Relaxed structures: CdZnSeTe

In CdZnSeTe, one Zn atom in 8 was replaced by Cu, In or Hg. All runs used one cell of 32 atoms, in which the atoms and the lattice relaxed.

CdZnSeTe (Cc), relaxed in r2SCAN:
{"group": "Cc", "cell": {"a": 8.682, "b": 8.68, "c": 7.405, "beta": 125.17}, "sites": [["Cd", "4a", 0.4987, 0.3651, 0.5001], ["Se", "4a", 0.1239, 0.3884, 0.2498], ["Te", "4a", 0.1502, 0.1377, 0.7502], ["Zn", "4a", 0.0215, 0.3874, 0.4998]]}

CdZnSeTe (Cc), relaxed in r2SCAN+rVV10:
{"group": "Cc", "cell": {"a": 8.638, "b": 8.635, "c": 7.362, "beta": 125.18}, "sites": [["Cd", "4a", 0.4985, 0.3649, 0.5002], ["Se", "4a", 0.124, 0.3885, 0.2498], ["Te", "4a", 0.1503, 0.1378, 0.7503], ["Zn", "4a", 0.0216, 0.3875, 0.4998]]}

CdZnSeTe (Cc), relaxed in PBEsol0:
{"group": "Cc", "cell": {"a": 8.585, "b": 8.584, "c": 7.343, "beta": 125.13}, "sites": [["Cd", "4a", 0.4989, 0.3653, 0.5001], ["Se", "4a", 0.1246, 0.3872, 0.2498], ["Te", "4a", 0.1492, 0.1371, 0.7502], ["Zn", "4a", 0.0217, 0.3877, 0.5]]}

Cu substituting for Zn in CdZnSeTe (Cc), 1 in 8, relaxed in r2SCAN:
32
Lattice="-8.6309 -0.0015 -0.0045 4.2694 8.659 -6.0492 4.2664 -8.6635 -6.0577" pbc="T T T"
Se 4.18 -0.967 -10.592
Te 0.194 -1.212 -10.542
Cd 6.384 -1.172 -9.115
Cu 2.309 -0.962 -9.078
Cd 2.075 3.13 -9.055
Zn -2.046 3.344 -9.087
Se -2.241 -3.361 -7.582
Te 2.3 -3.087 -7.606
Se 2.071 0.924 -7.588
Te -2.016 1.18 -7.575
Se -2.222 5.289 -7.572
Te 2.329 5.52 -7.563
Zn 0.148 -7.711 -6.058
Zn -4.204 -3.365 -6.074
Cd -0.047 -3.167 -6.073
Zn 0.151 0.981 -6.065
Cd 4.226 1.174 -6.062
Cd -4.355 -7.529 -6.029
Zn -4.159 5.32 -6.034
Cd -0.048 5.521 -6.046
Te -4.14 -1.197 -4.553
Se -0.05 -0.968 -4.554
Te 0.168 -5.531 -4.55
Se -4.362 -5.305 -4.549
Te 0.166 3.143 -4.542
Se -4.356 3.361 -4.539
Cd 2.121 -1.171 -3.026
Zn -1.992 -0.976 -3.031
Cd -2.19 3.181 -2.99
Zn -6.315 3.362 -3.036
Se -2.162 0.96 -1.507
Te -6.266 1.193 -1.52

Cu substituting for Zn in CdZnSeTe (Cc), 1 in 8, relaxed in PBEsol:
32
Lattice="-8.5594 -0.0007 -0.0001 4.2364 8.5767 -6.0015 4.235 -8.5835 -6.0123" pbc="T T T"
Se 4.144 -0.967 -10.499
Te 0.204 -1.201 -10.448
Cd 6.34 -1.158 -9.055
Cu 2.294 -0.952 -9.002
Cd 2.064 3.102 -8.983
Zn -2.024 3.315 -9.012
Se -2.216 -3.322 -7.521
Te 2.282 -3.05 -7.55
Se 2.063 0.91 -7.533
Te -1.999 1.167 -7.512
Se -2.199 5.246 -7.508
Te 2.309 5.466 -7.502
Zn 0.15 -7.647 -6.009
Cd -4.317 -7.469 -5.978
Zn -4.168 -3.338 -6.025
Cd -0.041 -3.146 -6.027
Zn 0.155 0.969 -6.019
Cd 4.196 1.16 -6.016
Zn -4.124 5.275 -5.981
Cd -0.042 5.468 -5.997
Te 0.166 -5.484 -4.513
Se -4.321 -5.264 -4.511
Te -4.107 -1.187 -4.515
Se -0.046 -0.967 -4.52
Te 0.163 3.113 -4.505
Se -4.316 3.325 -4.499
Cd 2.106 -1.155 -3.004
Zn -1.974 -0.964 -3.007
Cd -2.168 3.157 -2.965
Zn -6.262 3.334 -3.008
Se -2.143 0.958 -1.494
Te -6.219 1.182 -1.501

Cu substituting for Zn in CdZnSeTe (Cc), 1 in 8, relaxed in HSE06:
32
Lattice="-8.6574 -0.0061 0.0097 4.2972 8.6801 -6.074 4.2849 -8.6928 -6.1009" pbc="T T T"
Se 4.221 -0.989 -10.651
Te 0.193 -1.233 -10.594
Cd 6.42 -1.178 -9.167
Cu 2.334 -0.966 -9.12
Cd 2.105 3.134 -9.098
Zn -2.034 3.345 -9.119
Se -2.235 -3.373 -7.615
Te 2.296 -3.11 -7.65
Se 2.099 0.936 -7.619
Te -2.02 1.167 -7.605
Se -2.209 5.303 -7.595
Te 2.337 5.523 -7.599
Zn 0.162 -7.741 -6.092
Cd -4.354 -7.562 -6.053
Zn -4.208 -3.38 -6.1
Cd -0.04 -3.179 -6.102
Zn 0.169 0.983 -6.093
Cd 4.257 1.173 -6.095
Cd -0.03 5.532 -6.066
Zn -4.159 5.319 -6.05
Te 0.164 -5.547 -4.579
Se -4.368 -5.337 -4.57
Te -4.158 -1.204 -4.567
Se -0.038 -0.983 -4.576
Te 0.165 3.154 -4.558
Se -4.357 3.35 -4.545
Cd 2.135 -1.175 -3.043
Zn -1.989 -0.979 -3.045
Cd -2.184 3.188 -2.997
Zn -6.327 3.365 -3.033
Se -2.156 0.967 -1.509
Te -6.292 1.18 -1.513

In substituting for Zn in CdZnSeTe (Cc), 1 in 8, relaxed in r2SCAN:
32
Lattice="-8.7427 0.0099 0.0221 4.3319 8.6954 -6.1149 4.3518 -8.7476 -6.1757" pbc="T T T"
Se 4.548 -1.067 -10.96
Te 0.064 -1.257 -10.833
Cd -2.205 -1.219 -9.154
In 2.446 -0.929 -9.229
Cd 2.135 3.131 -9.229
Zn -2.063 3.316 -9.189
Se -2.246 5.281 -7.672
Te 2.394 5.501 -7.744
Se -2.258 -3.422 -7.637
Te -2.038 1.161 -7.624
Te 2.313 -3.283 -7.545
Se 2.078 1.122 -7.465
Zn 0.241 -7.747 -6.262
Cd 4.339 -7.546 -6.222
Zn -4.227 5.29 -6.16
Cd 0.012 5.453 -6.248
Zn -4.207 -3.418 -6.083
Cd -0.104 -3.22 -6.057
Zn 0.079 1.023 -6.022
Cd -4.395 1.2 -6.039
Te 0.191 -5.649 -4.628
Se -4.412 -5.391 -4.592
Te -4.189 -1.222 -4.581
Se -0.043 -0.986 -4.587
Te 0.159 3.211 -4.545
Se -4.427 3.42 -4.547
Cd 2.162 -1.194 -3.077
Zn -2.009 -0.988 -3.082
Cd -2.229 3.218 -3.057
Zn -6.401 3.388 -3.02
Se -2.175 0.988 -1.603
Te -6.343 1.194 -1.524

In substituting for Zn in CdZnSeTe (Cc), 1 in 8, relaxed in PBEsol:
32
Lattice="-8.6625 0.0057 0.0197 4.2947 8.644 -6.0639 4.3063 -8.6836 -6.1126" pbc="T T T"
Te 0.033 -1.24 -10.753
Se 4.472 -1.041 -10.822
Cd 2.125 3.134 -9.15
Cd -2.193 -1.194 -9.053
In 2.374 -0.959 -9.136
Zn -2.037 3.315 -9.109
Te 2.356 5.476 -7.663
Se -2.233 -3.391 -7.577
Te -2.014 1.17 -7.564
Se -2.22 5.263 -7.603
Te 2.292 -3.284 -7.471
Se 2.077 1.109 -7.431
Zn 0.217 -7.684 -6.181
Cd 4.3 -7.478 -6.157
Cd 0.002 5.427 -6.167
Zn -4.186 5.245 -6.113
Zn -4.155 -3.385 -6.027
Cd -0.109 -3.183 -6.006
Zn 0.089 1.007 -5.985
Cd -4.345 1.185 -5.994
Te 0.191 -5.585 -4.59
Se -4.366 -5.346 -4.553
Te -4.152 -1.208 -4.543
Se -0.038 -0.977 -4.546
Te 0.164 3.177 -4.517
Se -4.377 3.385 -4.516
Cd 2.144 -1.178 -3.042
Zn -1.991 -0.978 -3.049
Cd -2.198 3.173 -3.037
Zn -6.335 3.361 -3.001
Se -2.158 0.978 -1.57
Te -6.287 1.187 -1.512

In substituting for Zn in CdZnSeTe (Cc), 1 in 8, relaxed in HSE06:
32
Lattice="-8.7621 0.009 0.0184 4.3398 8.7294 -6.1422 4.3579 -8.7763 -6.1969" pbc="T T T"
Se 4.525 -1.064 -10.97
Te 0.043 -1.25 -10.886
In 2.408 -0.952 -9.269
Cd 2.136 3.156 -9.265
Cd -2.218 -1.213 -9.193
Zn -2.068 3.336 -9.228
Te 2.383 5.521 -7.769
Se -2.251 -3.418 -7.673
Te -2.045 1.165 -7.661
Se -2.24 5.317 -7.704
Te 2.317 -3.3 -7.587
Se 2.1 1.116 -7.525
Zn 0.225 -7.772 -6.27
Cd 0.009 5.483 -6.254
Cd 4.346 -7.567 -6.243
Zn -4.237 5.306 -6.192
Zn -4.211 -3.423 -6.111
Cd -0.095 -3.23 -6.089
Zn 0.092 1.023 -6.058
Cd -4.402 1.201 -6.075
Te 0.182 -5.651 -4.644
Se -4.416 -5.412 -4.618
Te -4.207 -1.215 -4.605
Se -0.035 -0.998 -4.608
Te 0.154 3.224 -4.57
Se -4.426 3.419 -4.574
Cd 2.169 -1.193 -3.086
Zn -2.014 -0.991 -3.093
Cd -2.23 3.218 -3.072
Zn -6.413 3.401 -3.038
Se -2.18 0.996 -1.599
Te -6.368 1.194 -1.534

Hg substituting for Zn in CdZnSeTe (Cc), 1 in 8, relaxed in r2SCAN:
32
Lattice="-8.7167 0.002 -0.0161 4.3003 8.707 -6.0842 4.3042 -8.718 -6.0972" pbc="T T T"
Te 0.001 -1.206 -10.793
Se 4.369 -0.993 -10.781
Cd 6.439 -1.187 -9.12
Hg 2.241 -1.018 -9.144
Cd 2.083 3.154 -9.145
Zn -2.08 3.348 -9.149
Te 2.336 5.538 -7.67
Se -2.256 -3.386 -7.612
Te -2.026 1.184 -7.609
Se -2.256 5.311 -7.643
Te 2.314 -3.277 -7.49
Se 2.098 1.085 -7.486
Zn 0.168 -7.724 -6.151
Cd 4.288 -7.504 -6.15
Zn -4.239 5.309 -6.155
Cd -0.041 5.51 -6.154
Zn -4.195 -3.396 -6.066
Cd -4.391 1.195 -6.058
Cd -0.104 -3.199 -6.035
Zn 0.111 1.017 -6.043
Te 0.172 -5.599 -4.564
Se -4.403 -5.358 -4.571
Te -4.181 -1.204 -4.576
Se -0.049 -0.966 -4.567
Se -4.413 3.415 -4.57
Te 0.164 3.198 -4.547
Zn -2.016 -0.98 -3.066
Cd -2.229 3.195 -3.062
Zn -6.379 3.388 -3.053
Cd 2.143 -1.178 -3.045
Se -2.194 0.983 -1.579
Te -6.323 1.205 -1.548

Hg substituting for Zn in CdZnSeTe (Cc), 1 in 8, relaxed in PBEsol:
32
Lattice="-8.6441 0.0018 -0.0109 4.2681 8.6339 -6.0378 4.2718 -8.6438 -6.0493" pbc="T T T"
Te 0.004 -1.196 -10.704
Se 4.335 -0.989 -10.69
Cd 6.393 -1.173 -9.05
Hg 2.229 -1.003 -9.069
Cd 2.071 3.134 -9.072
Zn -2.057 3.323 -9.074
Se -2.231 -3.351 -7.55
Se -2.229 5.273 -7.58
Te 2.318 5.493 -7.607
Te -2.009 1.175 -7.547
Te 2.295 -3.247 -7.43
Se 2.088 1.08 -7.431
Zn 0.168 -7.66 -6.099
Cd 4.258 -7.445 -6.101
Zn -4.197 5.262 -6.102
Cd -0.035 5.461 -6.102
Zn -4.156 -3.369 -6.015
Cd -0.098 -3.177 -5.987
Zn 0.112 1.004 -5.996
Cd -4.349 1.181 -6.007
Te 0.168 -5.55 -4.525
Se -4.363 -5.318 -4.533
Te -4.148 -1.193 -4.535
Se -0.044 -0.965 -4.53
Te 0.163 3.169 -4.512
Se -4.37 3.38 -4.53
Cd 2.129 -1.164 -3.022
Zn -1.998 -0.969 -3.04
Cd -2.205 3.173 -3.035
Zn -6.324 3.361 -3.025
Se -2.174 0.981 -1.564
Te -6.273 1.194 -1.531

Hg substituting for Zn in CdZnSeTe (Cc), 1 in 8, relaxed in r2SCAN+rVV10:
32
Lattice="-8.6704 0.0018 -0.0176 4.2764 8.6601 -6.0471 4.28 -8.6709 -6.06" pbc="T T T"
Te -0.002 -1.199 -10.73
Se 4.345 -0.989 -10.717
Cd 6.401 -1.183 -9.061
Hg 2.23 -1.007 -9.09
Cd 2.068 3.132 -9.092
Zn -2.07 3.33 -9.095
Se -2.245 -3.369 -7.567
Te -2.014 1.178 -7.565
Se -2.245 5.282 -7.599
Te 2.324 5.507 -7.627
Te 2.299 -3.256 -7.442
Se 2.088 1.079 -7.438
Zn 0.167 -7.683 -6.116
Cd 4.262 -7.461 -6.115
Zn -4.217 5.28 -6.12
Cd -0.043 5.48 -6.119
Zn -4.173 -3.379 -6.031
Cd -0.108 -3.182 -5.996
Zn 0.109 1.01 -6.005
Cd -4.365 1.189 -6.021
Te 0.171 -5.571 -4.536
Se -4.381 -5.33 -4.545
Te -4.16 -1.199 -4.548
Se -0.049 -0.96 -4.539
Te 0.163 3.181 -4.519
Se -4.391 3.399 -4.544
Cd 2.129 -1.173 -3.026
Zn -2.006 -0.974 -3.048
Cd -2.221 3.182 -3.044
Zn -6.346 3.37 -3.036
Se -2.183 0.979 -1.573
Te -6.289 1.198 -1.54

Hg substituting for Zn in CdZnSeTe (Cc), 1 in 8, relaxed in PBEsol0:
32
Lattice="-8.6163 0.0016 -0.0107 4.2547 8.61 -6.0327 4.258 -8.6191 -6.0435" pbc="T T T"
Te 0.012 -1.186 -10.683
Se 4.322 -0.989 -10.674
Cd -2.24 -1.169 -9.052
Hg 2.233 -1.001 -9.061
Cd 2.064 3.127 -9.064
Zn -2.049 3.316 -9.065
Se -2.219 5.263 -7.572
Te 2.305 5.474 -7.596
Se -2.221 -3.338 -7.544
Te -2.009 1.168 -7.542
Te 2.283 -3.237 -7.436
Se 2.084 1.073 -7.436
Zn 0.165 -7.637 -6.089
Cd 4.244 -7.424 -6.089
Zn -4.182 5.251 -6.09
Cd -0.038 5.448 -6.092
Zn -4.146 -3.356 -6.012
Cd -0.096 -3.163 -5.987
Zn 0.114 0.998 -5.994
Cd -4.34 1.179 -6.006
Te 0.163 -5.525 -4.523
Se -4.346 -5.304 -4.53
Te -4.14 -1.183 -4.533
Se -0.04 -0.967 -4.526
Te 0.159 3.162 -4.511
Se -4.352 3.365 -4.527
Cd 2.121 -1.164 -3.019
Zn -1.991 -0.967 -3.035
Cd -2.198 3.156 -3.032
Zn -6.303 3.35 -3.022
Se -2.164 0.98 -1.557
Te -6.261 1.185 -1.53

Hg substituting for Zn in CdZnSeTe (Cc), 1 in 8, relaxed in HSE06:
32
Lattice="-8.7332 0.0019 -0.0107 4.3123 8.732 -6.1148 4.3161 -8.7415 -6.1258" pbc="T T T"
Te 0.01 -1.203 -10.828
Se 4.378 -1.002 -10.817
Cd -2.271 -1.183 -9.177
Hg 2.255 -1.022 -9.183
Cd 2.095 3.174 -9.185
Zn -2.078 3.362 -9.187
Se -2.248 5.339 -7.674
Te 2.335 5.552 -7.698
Se -2.25 -3.384 -7.647
Te -2.038 1.184 -7.644
Te 2.316 -3.285 -7.541
Se 2.111 1.087 -7.541
Zn 0.167 -7.746 -6.17
Cd 4.305 -7.531 -6.171
Zn -4.24 5.326 -6.173
Cd -0.036 5.527 -6.171
Zn -4.203 -3.402 -6.093
Cd -0.092 -3.209 -6.07
Zn 0.117 1.014 -6.077
Cd -4.401 1.195 -6.089
Te 0.165 -5.601 -4.586
Se -4.403 -5.378 -4.591
Te -4.196 -1.198 -4.595
Se -0.04 -0.98 -4.589
Te 0.16 3.207 -4.573
Se -4.41 3.411 -4.589
Cd 2.153 -1.179 -3.06
Zn -2.018 -0.982 -3.076
Cd -2.225 3.199 -3.073
Zn -6.389 3.397 -3.062
Se -2.192 0.993 -1.577
Te -6.346 1.202 -1.551
